Relaxed structures: HfZrC2

Shear strain was applied to HfZrC2 between [0001] and [1-100]. The strain is the decrease of the right angle between them, in hundredths of a radian. Indices refer to the conventional cell of the ordered crystal (R-3m). On the cubic axes of the simpler crystal in which Zr and Hf aren't told apart, [0001] is of the type <111> and [1-100] is of the type <211>. Only the atoms relaxed in the strained cells.

HfZrC2 (R-3m), relaxed in PBEsol (VASP):
{"group": "R-3m", "cell": {"a": 3.28, "c": 32.136}, "sites": [["C", "3a", 0, 0, 0], ["C", "3b", 0, 0, 0.5], ["C", "6c", 0, 0, 0.2489], ["Hf", "6c", 0, 0, 0.1255], ["Zr", "6c", 0, 0, 0.3755]]}

HfZrC2 (R-3m), +1.8% shear strain between [0001] and [1-100], relaxed in PBEsol (VASP):
{"group": "C2/m", "cell": {"a": 5.681, "b": 3.28, "c": 10.845, "beta": 99.02}, "sites": [["C", "2a", 0, 0, 0], ["C", "2d", 0, 0.5, 0.5], ["C", "4i", 0.2487, 0, 0.7466], ["Hf", "4i", 0.1255, 0, 0.3764], ["Zr", "4i", 0.1245, 0.5, 0.8736]]}

HfZrC2 (R-3m), +3.6% shear strain between [0001] and [1-100], relaxed in PBEsol (VASP):
{"group": "C2/m", "cell": {"a": 5.681, "b": 3.28, "c": 10.812, "beta": 98.02}, "sites": [["C", "2a", 0, 0, 0], ["C", "2d", 0, 0.5, 0.5], ["C", "4i", 0.2485, 0, 0.7466], ["Hf", "4i", 0.1256, 0, 0.3764], ["Zr", "4i", 0.1244, 0.5, 0.8736]]}

HfZrC2 (R-3m), +5.4% shear strain between [0001] and [1-100], relaxed in PBEsol (VASP):
{"group": "C2/m", "cell": {"a": 5.683, "b": 3.28, "c": 10.781, "beta": 97.01}, "sites": [["C", "2a", 0, 0, 0], ["C", "2d", 0, 0.5, 0.5], ["C", "4i", 0.2483, 0, 0.7466], ["Hf", "4i", 0.1257, 0, 0.3764], ["Zr", "4i", 0.1243, 0.5, 0.8736]]}
